Relaxed structures: Zr2SSe3

In Zr2SSe3, a fraction x of the Se atoms was replaced by Te. Every composition used one cell of 12 atoms with 6 of these sites, and the atoms and the lattice relaxed.

Zr2SSe3 (P1), relaxed in r2SCAN+D3(BJ):
12
Lattice="-3.943 1.8783 -5.6932 6.9242 1.878 -0.0879 2.9812 -3.756 -5.7809" pbc="T T T"
Se 3.541 -0.001 -10.375
Zr 4.433 -1.876 -8.672
S 2.211 -1.878 -7.394
S 2.211 1.878 -7.394
Se 5.366 -0.001 -7.002
Zr 2.95 0.001 -5.816
Se 0.56 -0.001 -4.594
Se 3.857 -1.878 -4.099
Se 3.857 1.878 -4.099
Zr 8.376 0.002 -2.979
Se 2.385 -0.001 -1.221
Zr 6.893 1.879 -0.123

Zr2SSe3 (started in P1), relaxed in rVV10 (doubtful: it relaxed to a cell whose proportions differ from the given one's by over 8%):
{"group": "Cm", "cell": {"a": 13.88, "b": 3.791, "c": 6.564, "beta": 118.2}, "sites": [["S", "2a", 0.3821, 0, 0.7161], ["Se", "2a", 0.1291, 0.5, 0.2972], ["Se", "2a", 0.13, 0, 0.7947], ["Se", "2a", 0.3659, 0.5, 0.1988], ["Zr", "2a", 0.4959, 0.5, 0.9933], ["Zr", "2a", 0.497, 0, 0.4999]]}

Zr4S2TeSe5 (P1), relaxed in rVV10 (doubtful: it relaxed to a cell whose proportions differ from the given one's by over 8%):
12
Lattice="-4.0479 1.8989 -5.863 7.0277 1.9139 -0.0301 2.971 -3.8114 -5.8967" pbc="T T T"
Se 3.491 -0.004 -10.562
S 2.186 -1.898 -7.529
S 2.177 1.905 -7.528
Te 5.61 -0.001 -7.048
Zr 2.9 0.006 -5.937
Se 0.491 0.009 -4.687
Se 3.851 -1.908 -4.203
Se 3.866 1.906 -4.202
Zr 8.431 0.033 -3.014
Zr 1.413 1.881 -2.971
Se 2.397 -0.004 -1.266
Zr 6.998 1.91 -0.063

Zr2STe2Se (Cm), relaxed in r2SCAN+D3(BJ):
{"group": "Cm", "cell": {"a": 14.312, "b": 3.861, "c": 6.668, "beta": 114.65}, "sites": [["S", "2a", 0.3943, 0, 0.0674], ["Se", "2a", 0.1166, 0, 0.4436], ["Te", "2a", 0.1376, 0.5, 0.9524], ["Te", "2a", 0.3579, 0.5, 0.5428], ["Zr", "2a", 0.4967, 0.5, 0.0086], ["Zr", "2a", 0.497, 0, 0.4852]]}

Zr2STe2Se (Cm), relaxed in rVV10 (doubtful: it relaxed to a cell whose proportions differ from the given one's by over 8%):
{"group": "Cm", "cell": {"a": 14.366, "b": 3.887, "c": 6.723, "beta": 114.89}, "sites": [["S", "2a", 0.3924, 0, 0.0653], ["Se", "2a", 0.1192, 0, 0.4465], ["Te", "2a", 0.1398, 0.5, 0.9546], ["Te", "2a", 0.3554, 0.5, 0.5402], ["Zr", "2a", 0.4962, 0.5, 0.0089], ["Zr", "2a", 0.4969, 0, 0.4845]]}

Zr4S2Te5Se (P1), relaxed in r2SCAN+D3(BJ):
12
Lattice="-4.3247 1.9349 -5.9292 7.4705 1.9476 -0.0019 3.1385 -3.8823 -5.9347" pbc="T T T"
Te 3.592 0.016 -10.789
Zr 4.604 -1.905 -8.884
Zr 4.619 1.907 -8.856
S 2.43 -1.946 -7.549
S 2.435 1.95 -7.545
Se 5.528 -0.007 -7.236
Zr 3.123 -0.003 -6.029
Te 0.472 -0.012 -4.832
Te 4.157 -1.941 -4.098
Te 4.151 1.938 -4.094
Te 2.635 0.002 -1.188
Zr 7.433 1.95 -0.096

Zr4S2Te5Se (P1), relaxed in rVV10 (doubtful: it relaxed to a cell whose proportions differ from the given one's by over 8%):
12
Lattice="-4.3263 1.9472 -5.9658 7.4903 1.9631 -0.0133 3.1552 -3.9108 -5.9839" pbc="T T T"
Te 3.589 0.019 -10.885
Zr 4.623 -1.915 -8.959
Zr 4.639 1.916 -8.923
S 2.426 -1.96 -7.616
S 2.431 1.963 -7.61
Se 5.587 -0.008 -7.287
Zr 3.138 -0.004 -6.079
Te 0.455 -0.015 -4.88
Te 4.2 -1.956 -4.122
Te 4.194 1.952 -4.116
Te 2.672 0.001 -1.193
Zr -0.038 0.004 -0.109

Zr2STe3 (Cm), relaxed in r2SCAN+D3(BJ):
{"group": "Cm", "cell": {"a": 14.94, "b": 3.898, "c": 6.76, "beta": 116.83}, "sites": [["S", "2a", 0.3959, 0, 0.732], ["Te", "2a", 0.1288, 0.5, 0.3], ["Te", "2a", 0.1318, 0, 0.7932], ["Te", "2a", 0.3595, 0.5, 0.1907], ["Zr", "2a", 0.4915, 0, 0.5009], ["Zr", "2a", 0.4926, 0.5, 0.9832]]}

Zr2STe3 (Cm), relaxed in rVV10 (doubtful: it relaxed to a cell whose proportions differ from the given one's by over 8%):
{"group": "Cm", "cell": {"a": 14.981, "b": 3.928, "c": 6.811, "beta": 116.85}, "sites": [["S", "2a", 0.3943, 0, 0.7311], ["Te", "2a", 0.1309, 0.5, 0.3021], ["Te", "2a", 0.1341, 0, 0.7943], ["Te", "2a", 0.3573, 0.5, 0.189], ["Zr", "2a", 0.4909, 0, 0.5011], ["Zr", "2a", 0.4924, 0.5, 0.9823]]}
